Relaxed structures: CaCu4P2

In CaCu4P2, one P atom in 8 was replaced by O or Si. All runs used one cell of 28 atoms, in which the atoms and the lattice relaxed.

O substituting for P in CaCu4P2 (R-3m), 1 in 8, relaxed in r2SCAN:
{"group": "R3m", "cell": {"a": 7.939, "c": 22.747}, "sites": [["Ca", "3a", 0, 0, 0.4967], ["Ca", "9b", 0.0187, 0.5093, 0.4954], ["Cu", "3a", 0, 0, 0.0724], ["Cu", "3a", 0, 0, 0.3443], ["Cu", "3a", 0, 0, 0.656], ["Cu", "3a", 0, 0, 0.9162], ["Cu", "9b", 0.0026, 0.5013, 0.9322], ["Cu", "9b", 0.0036, 0.5018, 0.0555], ["Cu", "9b", 0.0172, 0.5086, 0.6397], ["Cu", "9b", 0.17, 0.3401, 0.6918], ["O", "3a", 0, 0, 0.8248], ["P", "3a", 0, 0, 0.2444], ["P", "9b", 0.0084, 0.5042, 0.255], ["P", "9b", 0.1667, 0.3334, 0.0788]]}

O substituting for P in CaCu4P2 (R-3m), 1 in 8, relaxed in PBEsol:
{"group": "R3m", "cell": {"a": 7.898, "c": 22.423}, "sites": [["Ca", "3a", 0, 0, 0.5037], ["Ca", "9b", 0.1758, 0.3516, 0.8378], ["Cu", "3a", 0, 0, 0.0826], ["Cu", "3a", 0, 0, 0.3452], ["Cu", "3a", 0, 0, 0.6542], ["Cu", "3a", 0, 0, 0.9263], ["Cu", "9b", 0.0098, 0.5049, 0.6415], ["Cu", "9b", 0.1674, 0.3348, 0.2777], ["Cu", "9b", 0.1678, 0.3356, 0.4018], ["Cu", "9b", 0.1738, 0.3476, 0.6941], ["O", "3a", 0, 0, 0.1748], ["P", "3a", 0, 0, 0.7555], ["P", "9b", 0.0006, 0.5003, 0.2543], ["P", "9b", 0.1711, 0.3422, 0.0787]]}

O substituting for P in CaCu4P2 (R-3m), 1 in 8, relaxed in r2SCAN+rVV10:
{"group": "R3m", "cell": {"a": 7.914, "c": 22.577}, "sites": [["Ca", "3a", 0, 0, 0.4968], ["Ca", "9b", 0.0178, 0.5089, 0.4954], ["Cu", "3a", 0, 0, 0.0725], ["Cu", "3a", 0, 0, 0.3454], ["Cu", "3a", 0, 0, 0.656], ["Cu", "3a", 0, 0, 0.9165], ["Cu", "9b", 0.0014, 0.5007, 0.0556], ["Cu", "9b", 0.0021, 0.501, 0.9324], ["Cu", "9b", 0.0159, 0.5079, 0.6394], ["Cu", "9b", 0.1706, 0.3412, 0.6917], ["O", "3a", 0, 0, 0.8244], ["P", "3a", 0, 0, 0.2445], ["P", "9b", 0.0082, 0.5041, 0.2545], ["P", "9b", 0.1669, 0.3337, 0.079]]}

Si substituting for P in CaCu4P2 (R-3m), 1 in 8, relaxed in r2SCAN:
{"group": "R3m", "cell": {"a": 7.991, "c": 22.506}, "sites": [["Ca", "3a", 0, 0, 0.5], ["Ca", "9b", 0.1675, 0.3351, 0.8339], ["Cu", "3a", 0, 0, 0.0643], ["Cu", "3a", 0, 0, 0.3533], ["Cu", "3a", 0, 0, 0.6389], ["Cu", "3a", 0, 0, 0.9282], ["Cu", "9b", 0.0036, 0.5018, 0.9328], ["Cu", "9b", 0.0057, 0.5029, 0.0702], ["Cu", "9b", 0.0113, 0.5057, 0.6454], ["Cu", "9b", 0.0158, 0.5079, 0.3572], ["P", "3a", 0, 0, 0.2504], ["P", "9b", 0.0003, 0.5001, 0.7488], ["P", "9b", 0.1671, 0.3342, 0.5848], ["Si", "3a", 0, 0, 0.7456]]}

Si substituting for P in CaCu4P2 (R-3m), 1 in 8, relaxed in PBEsol:
{"group": "R3m", "cell": {"a": 7.939, "c": 22.238}, "sites": [["Ca", "3a", 0, 0, 0.5001], ["Ca", "9b", 0.0024, 0.5012, 0.4993], ["Cu", "3a", 0, 0, 0.0723], ["Cu", "3a", 0, 0, 0.3612], ["Cu", "3a", 0, 0, 0.6466], ["Cu", "3a", 0, 0, 0.9358], ["Cu", "9b", 0.1685, 0.337, 0.4001], ["Cu", "9b", 0.1699, 0.3397, 0.2633], ["Cu", "9b", 0.172, 0.3441, 0.6884], ["Cu", "9b", 0.1736, 0.3473, 0.976], ["P", "3a", 0, 0, 0.7501], ["P", "9b", 0.0005, 0.5003, 0.7489], ["P", "9b", 0.1671, 0.3342, 0.5841], ["Si", "3a", 0, 0, 0.2534]]}

Si substituting for P in CaCu4P2 (R-3m), 1 in 8, relaxed in r2SCAN+rVV10:
{"group": "R3m", "cell": {"a": 7.965, "c": 22.374}, "sites": [["Ca", "3a", 0, 0, 0.5], ["Ca", "9b", 0.1677, 0.3353, 0.834], ["Cu", "3a", 0, 0, 0.0639], ["Cu", "3a", 0, 0, 0.3533], ["Cu", "3a", 0, 0, 0.639], ["Cu", "3a", 0, 0, 0.9285], ["Cu", "9b", 0.0035, 0.5018, 0.9333], ["Cu", "9b", 0.0058, 0.5029, 0.0698], ["Cu", "9b", 0.0109, 0.5055, 0.6453], ["Cu", "9b", 0.0152, 0.5076, 0.3571], ["P", "3a", 0, 0, 0.2501], ["P", "9b", 0.0004, 0.5002, 0.7492], ["P", "9b", 0.167, 0.3341, 0.5844], ["Si", "3a", 0, 0, 0.746]]}
